Computed properties of Ce2IrGe (P21/m)

Ce2IrGe was built from La2IrGe (P21/m) by replacing La by Ce.

We optimised the atoms and lattice with plane-wave PBEsol in VASP, keeping the symmetry. We then ran rVV10+SOC (VASP) and r2SCAN (GPAW) on the result. For comparison we relaxed it with the machine-learned potential SevenNet-0.

Computing times, on virtual CPUs of a shared Intel Xeon server
Method | k-points | One run
PBEsol (VASP) | 6×8×4 | not given
rVV10+SOC (VASP) | 6×8×4 | not given
r2SCAN (GPAW) | 6×8×4 | 82 min on 8 CPUs
rMS-RPBEl (VASP) | 6×8×4 | not given
SevenNet-0 | n/a | under 1 s on 1 CPU
One run is the wall time to compute the 8-atom cell from scratch, at fixed geometry with those k-points, plus any analysis of its bands, orbitals and charges, which differs between methods.

PBEsol: Without U the 4f levels lie too near the Fermi level. The density of states is a broadened average over interpolated bands, and can be 20% or more from the value at the Fermi level itself. The spins were started parallel, and another order may lie lower.

data_Ce2IrGe
_symmetry_space_group_name_H-M 'P21/m'
_symmetry_Int_Tables_number 11
_cell_length_a 5.817
_cell_length_b 4.058
_cell_length_c 8.106
_cell_angle_alpha 90
_cell_angle_beta 109.34
_cell_angle_gamma 90
loop_
_atom_site_label
_atom_site_fract_x
_atom_site_fract_y
_atom_site_fract_z
Ge1 0.3662 0.25 0.7037
Ce1 0.1865 0.75 0.4077
Ce2 0.277 0.25 0.0565
Ir1 0.8783 0.25 0.2042

Formation energy (eV/atom): PBEsol gives −0.712, SevenNet-0 gives −0.803
Spin moment per atom (μB): PBEsol gives 0.12, rVV10+SOC gives 0.19, r2SCAN gives 0.21
Volume per atom (Å³): PBEsol gives 22.57, SevenNet-0 gives 23.84
Bulk modulus (GPa): SevenNet-0 gives 84
Density of states at E_F (states/eV per atom): PBEsol gives 2.30, rVV10+SOC gives 2.32, r2SCAN gives 1.86

It has no band gap in PBEsol, and the states at the Fermi level are mainly Ce f. LDA in the program GPAW has no result, as it didn't converge within the allowed steps. r2SCAN-L in the program VASP has no result, as it failed a test of convergence.

At 0 K, SevenNet-0 finds no imaginary vibration in a supercell of 32 atoms.